Relaxed structures: CaNi4B

In CaNi4B, one B atom in 6 was replaced by C, Al or Ga. All runs used one cell of 36 atoms, in which the atoms and the lattice relaxed.

CaNi4B (P6/mmm), relaxed in r2SCAN:
{"group": "P6/mmm", "cell": {"a": 4.994, "c": 6.777}, "sites": [["B", "2d", "1/3", "2/3", 0.5], ["Ca", "1a", 0, 0, 0], ["Ca", "1b", 0, 0, 0.5], ["Ni", "2c", "1/3", "2/3", 0], ["Ni", "6i", 0, 0.5, 0.2945]]}

CaNi4B (P6/mmm), relaxed in PBEsol:
{"group": "P6/mmm", "cell": {"a": 4.964, "c": 6.767}, "sites": [["B", "2d", "1/3", "2/3", 0.5], ["Ca", "1a", 0, 0, 0], ["Ca", "1b", 0, 0, 0.5], ["Ni", "2c", "1/3", "2/3", 0], ["Ni", "6i", 0, 0.5, 0.2936]]}

CaNi4B (P6/mmm), relaxed in r2SCAN+SOC:
{"group": "P6/mmm", "cell": {"a": 4.995, "c": 6.776}, "sites": [["B", "2d", "1/3", "2/3", 0.5], ["Ca", "1a", 0, 0, 0], ["Ca", "1b", 0, 0, 0.5], ["Ni", "2c", "1/3", "2/3", 0], ["Ni", "6i", 0, 0.5, 0.2945]]}

C substituting for B in CaNi4B (P6/mmm), 1 in 6, relaxed in r2SCAN:
{"group": "R32", "cell": {"a": 8.659, "c": 20.231}, "sites": [["B", "6c", 0, 0, 0.3337], ["B", "9d", 0, 0.3385, 0], ["C", "3a", 0, 0, 0], ["Ca", "9d", 0, 0.6646, 0], ["Ca", "9e", 0, 0.6677, 0.5], ["Ni", "3b", 0, 0, 0.5], ["Ni", "6c", 0, 0, 0.1658], ["Ni", "9e", 0, 0.3381, 0.5], ["Ni", "18f", 0.0003, 0.1669, 0.5976], ["Ni", "18f", 0.0003, 0.1656, 0.9347], ["Ni", "18f", 0.0006, 0.1663, 0.7355]]}

C substituting for B in CaNi4B (P6/mmm), 1 in 6, relaxed in PBEsol:
{"group": "R32", "cell": {"a": 8.611, "c": 20.188}, "sites": [["B", "6c", 0, 0, 0.1662], ["B", "9e", 0, 0.3392, 0.5], ["C", "3b", 0, 0, 0.5], ["Ca", "9d", 0, 0.6679, 0], ["Ca", "9e", 0, 0.6645, 0.5], ["Ni", "3a", 0, 0, 0], ["Ni", "6c", 0, 0, 0.3344], ["Ni", "9d", 0, 0.3387, 0], ["Ni", "18f", 0.0003, 0.1669, 0.0972], ["Ni", "18f", 0.0004, 0.1657, 0.4347], ["Ni", "18f", 0.0006, 0.1663, 0.2359]]}

Al substituting for B in CaNi4B (P6/mmm), 1 in 6, relaxed in r2SCAN:
{"group": "R32", "cell": {"a": 8.665, "c": 20.752}, "sites": [["Al", "3a", 0, 0, 0], ["B", "6c", 0, 0, 0.3315], ["B", "9d", 0, 0.3106, 0], ["Ca", "9d", 0, 0.6616, 0], ["Ca", "9e", 0, 0.6597, 0.5], ["Ni", "3b", 0, 0, 0.5], ["Ni", "6c", 0, 0, 0.1719], ["Ni", "9e", 0, 0.3058, 0.5], ["Ni", "18f", 0.001, 0.1705, 0.7335], ["Ni", "18f", 0.0015, 0.1743, 0.0813], ["Ni", "18f", 0.0028, 0.1685, 0.6012]]}

Al substituting for B in CaNi4B (P6/mmm), 1 in 6, relaxed in PBEsol:
{"group": "R32", "cell": {"a": 8.617, "c": 20.718}, "sites": [["Al", "3b", 0, 0, 0.5], ["B", "6c", 0, 0, 0.1685], ["B", "9e", 0, 0.3105, 0.5], ["Ca", "9d", 0, 0.6598, 0], ["Ca", "9e", 0, 0.6617, 0.5], ["Ni", "3a", 0, 0, 0], ["Ni", "6c", 0, 0, 0.328], ["Ni", "9d", 0, 0.3064, 0], ["Ni", "18f", 0.001, 0.1705, 0.2337], ["Ni", "18f", 0.0015, 0.174, 0.5815], ["Ni", "18f", 0.0029, 0.1685, 0.101]]}

Ga substituting for B in CaNi4B (P6/mmm), 1 in 6, relaxed in r2SCAN:
{"group": "R32", "cell": {"a": 8.682, "c": 20.724}, "sites": [["B", "6c", 0, 0, 0.1687], ["B", "9e", 0, 0.318, 0.5], ["Ca", "9d", 0, 0.6593, 0], ["Ca", "9e", 0, 0.6642, 0.5], ["Ga", "3b", 0, 0, 0.5], ["Ni", "3a", 0, 0, 0], ["Ni", "6c", 0, 0, 0.329], ["Ni", "9d", 0, 0.3059, 0], ["Ni", "18f", 0.0006, 0.1693, 0.7661], ["Ni", "18f", 0.0011, 0.1668, 0.101], ["Ni", "18f", 0.0016, 0.1768, 0.5807]]}

Ga substituting for B in CaNi4B (P6/mmm), 1 in 6, relaxed in PBEsol:
{"group": "R32", "cell": {"a": 8.631, "c": 20.695}, "sites": [["B", "6c", 0, 0, 0.3314], ["B", "9d", 0, 0.3172, 0], ["Ca", "9d", 0, 0.6642, 0], ["Ca", "9e", 0, 0.6595, 0.5], ["Ga", "3a", 0, 0, 0], ["Ni", "3b", 0, 0, 0.5], ["Ni", "6c", 0, 0, 0.1712], ["Ni", "9e", 0, 0.3065, 0.5], ["Ni", "18f", 0.0006, 0.1694, 0.2659], ["Ni", "18f", 0.0013, 0.1669, 0.6008], ["Ni", "18f", 0.0016, 0.1763, 0.0809]]}

Ga substituting for B in CaNi4B (P6/mmm), 1 in 6, relaxed in r2SCAN+SOC:
{"group": "R32", "cell": {"a": 8.683, "c": 20.723}, "sites": [["B", "6c", 0, 0, 0.1687], ["B", "9e", 0, 0.3181, 0.5], ["Ca", "9d", 0, 0.6593, 0], ["Ca", "9e", 0, 0.6642, 0.5], ["Ga", "3b", 0, 0, 0.5], ["Ni", "3a", 0, 0, 0], ["Ni", "6c", 0, 0, 0.329], ["Ni", "9d", 0, 0.306, 0], ["Ni", "18f", 0.0006, 0.1693, 0.7661], ["Ni", "18f", 0.0011, 0.1668, 0.101], ["Ni", "18f", 0.0016, 0.1768, 0.5807]]}
